Relaxed structures: BaMg2Ag4

In BaMg2Ag4, one Mg atom in 8 was replaced by Ca, Cd or Sn. All runs used one cell of 28 atoms, in which the atoms and the lattice relaxed.

BaMg2Ag4 (I4/mmm), relaxed in HSE06:
{"group": "I4/mmm", "cell": {"a": 7.421, "c": 5.845}, "sites": [["Ag", "8h", 0.1914, 0.1914, 0.5], ["Ba", "2a", 0, 0, 0], ["Mg", "4d", 0, 0.5, 0.25]]}

Ca substituting for Mg in BaMg2Ag4 (I4/mmm), 1 in 8, relaxed in r2SCAN:
{"group": "I-42m", "cell": {"a": 10.442, "c": 11.814}, "sites": [["Ag", "16j", 0.057, 0.2486, 0.3768], ["Ag", "16j", 0.0624, 0.2541, 0.863], ["Ba", "8i", 0.2489, 0.2489, 0.1216], ["Ca", "2a", 0, 0, 0], ["Mg", "2b", 0, 0, 0.5], ["Mg", "4c", 0, 0.5, 0], ["Mg", "4d", 0, 0.5, 0.25], ["Mg", "4e", 0, 0, 0.2593]]}

Ca substituting for Mg in BaMg2Ag4 (I4/mmm), 1 in 8, relaxed in PBEsol:
{"group": "I-42m", "cell": {"a": 10.312, "c": 11.641}, "sites": [["Ag", "16j", 0.0565, 0.2485, 0.3769], ["Ag", "16j", 0.0619, 0.2541, 0.8641], ["Ba", "8i", 0.2487, 0.2487, 0.1223], ["Ca", "2a", 0, 0, 0], ["Mg", "2b", 0, 0, 0.5], ["Mg", "4c", 0, 0.5, 0], ["Mg", "4d", 0, 0.5, 0.25], ["Mg", "4e", 0, 0, 0.2583]]}

Ca substituting for Mg in BaMg2Ag4 (I4/mmm), 1 in 8, relaxed in HSE06:
{"group": "I-42m", "cell": {"a": 10.546, "c": 11.9}, "sites": [["Ag", "16j", 0.0571, 0.2484, 0.3769], ["Ag", "16j", 0.0624, 0.2546, 0.8639], ["Ba", "8i", 0.2492, 0.2492, 0.1223], ["Ca", "2a", 0, 0, 0], ["Mg", "2b", 0, 0, 0.5], ["Mg", "4c", 0, 0.5, 0], ["Mg", "4d", 0, 0.5, 0.25], ["Mg", "4e", 0, 0, 0.2594]]}

Cd substituting for Mg in BaMg2Ag4 (I4/mmm), 1 in 8, relaxed in r2SCAN:
{"group": "I-42m", "cell": {"a": 10.407, "c": 11.564}, "sites": [["Ag", "16j", 0.0575, 0.2491, 0.3743], ["Ag", "16j", 0.0596, 0.2519, 0.8724], ["Ba", "8i", 0.2486, 0.2486, 0.1229], ["Cd", "2a", 0, 0, 0], ["Mg", "2b", 0, 0, 0.5], ["Mg", "4c", 0, 0.5, 0], ["Mg", "4d", 0, 0.5, 0.25], ["Mg", "4e", 0, 0, 0.2473]]}

Cd substituting for Mg in BaMg2Ag4 (I4/mmm), 1 in 8, relaxed in PBEsol:
{"group": "I-42m", "cell": {"a": 10.275, "c": 11.412}, "sites": [["Ag", "16j", 0.0573, 0.2493, 0.3744], ["Ag", "16j", 0.0589, 0.2516, 0.8737], ["Ba", "8i", 0.2488, 0.2488, 0.1236], ["Cd", "2a", 0, 0, 0], ["Mg", "2b", 0, 0, 0.5], ["Mg", "4c", 0, 0.5, 0], ["Mg", "4d", 0, 0.5, 0.25], ["Mg", "4e", 0, 0, 0.2471]]}

Cd substituting for Mg in BaMg2Ag4 (I4/mmm), 1 in 8, relaxed in HSE06:
{"group": "I-42m", "cell": {"a": 10.503, "c": 11.653}, "sites": [["Ag", "16j", 0.0577, 0.2491, 0.3744], ["Ag", "16j", 0.0597, 0.2519, 0.8727], ["Ba", "8i", 0.2486, 0.2486, 0.1232], ["Cd", "2a", 0, 0, 0], ["Mg", "2b", 0, 0, 0.5], ["Mg", "4c", 0, 0.5, 0], ["Mg", "4d", 0, 0.5, 0.25], ["Mg", "4e", 0, 0, 0.2475]]}

Sn substituting for Mg in BaMg2Ag4 (I4/mmm), 1 in 8, relaxed in r2SCAN:
{"group": "I-42m", "cell": {"a": 10.383, "c": 11.661}, "sites": [["Ag", "16j", 0.0577, 0.2488, 0.3737], ["Ag", "16j", 0.0596, 0.2532, 0.8696], ["Ba", "8i", 0.2479, 0.2479, 0.1211], ["Mg", "2b", 0, 0, 0.5], ["Mg", "4c", 0, 0.5, 0], ["Mg", "4d", 0, 0.5, 0.25], ["Mg", "4e", 0, 0, 0.2502], ["Sn", "2a", 0, 0, 0]]}

Sn substituting for Mg in BaMg2Ag4 (I4/mmm), 1 in 8, relaxed in PBEsol:
{"group": "I-42m", "cell": {"a": 10.255, "c": 11.497}, "sites": [["Ag", "16j", 0.0577, 0.2492, 0.374], ["Ag", "16j", 0.0587, 0.2526, 0.8721], ["Ba", "8i", 0.2486, 0.2486, 0.1228], ["Mg", "2b", 0, 0, 0.5], ["Mg", "4c", 0, 0.5, 0], ["Mg", "4d", 0, 0.5, 0.25], ["Mg", "4e", 0, 0, 0.2506], ["Sn", "2a", 0, 0, 0]]}

Sn substituting for Mg in BaMg2Ag4 (I4/mmm), 1 in 8, relaxed in HSE06:
{"group": "I-42m", "cell": {"a": 10.466, "c": 11.745}, "sites": [["Ag", "16j", 0.058, 0.2492, 0.3738], ["Ag", "16j", 0.059, 0.2525, 0.8712], ["Ba", "8i", 0.248, 0.248, 0.1221], ["Mg", "2b", 0, 0, 0.5], ["Mg", "4c", 0, 0.5, 0], ["Mg", "4d", 0, 0.5, 0.25], ["Mg", "4e", 0, 0, 0.2498], ["Sn", "2a", 0, 0, 0]]}
